SnSi6CGe6 (R3m)

The starting structure is that of SiGe (F-43m), with 1/7 of the Ge replaced by C and 1/7 of the Si replaced by Sn in one ordered arrangement.

Method
VASP relaxed the cell in r2SCAN, with PBE PAW potentials (C, Si, Ge_d, Sn_d), a 520 eV cutoff, Gaussian smearing of 0.1 eV. A copy was also relaxed with the machine-learned potential MACE-MPA-0.

Computing times, on virtual CPUs of a shared Intel Xeon server
Method | k-points | One run
r2SCAN (VASP) | 9×9×9 | 8.1 min on 16 CPUs
MACE-MPA-0 | n/a | under 1 s on 1 CPU
One run is the wall time to compute the 14-atom cell from scratch, at fixed geometry with those k-points, plus any analysis of its bands, orbitals and charges, which differs between methods.

A machine-learned potential finds that this structure, once disturbed, distorts and gains at least 55 meV per atom. The formation energy's elemental references include diamond-cubic C. The density of states is a broadened average over interpolated bands, and can be 20% or more from the value at the Fermi level itself.

Structure
data_SnSi6CGe6
_symmetry_space_group_name_H-M 'R3m'
_symmetry_Int_Tables_number 160
_cell_length_a 3.873
_cell_length_b 3.873
_cell_length_c 66.933
_cell_angle_alpha 90
_cell_angle_beta 90
_cell_angle_gamma 120
loop_
_atom_site_label
_atom_site_fract_x
_atom_site_fract_y
_atom_site_fract_z
C1 0 0 0.1042
Si1 0 0 0.001
Si2 0 0 0.7157
Si3 0 0 0.4302
Si4 0 0 0.8568
Si5 0 0 0.5716
Si6 0 0 0.2863
Ge1 0 0 0.6799
Ge2 0 0 0.3945
Ge3 0 0 0.8215
Ge4 0 0 0.5357
Ge5 0 0 0.2505
Ge6 0 0 0.9652
Sn1 0 0 0.137

Properties
Formation energy (eV/atom): r2SCAN gives 0.254, MACE-MPA-0 gives 0.217
Volume per atom (Å³): r2SCAN gives 20.71, MACE-MPA-0 gives 21.04
Bulk modulus (GPa): MACE-MPA-0 gives 74
Density of states within 0.4 eV of E_F (states/eV per atom): r2SCAN gives 0.09

It has no band gap in r2SCAN.

Stability
At 0 K, MACE-MPA-0 finds no imaginary vibration in a supercell of 56 atoms. In r2SCAN it is unstable against its elements.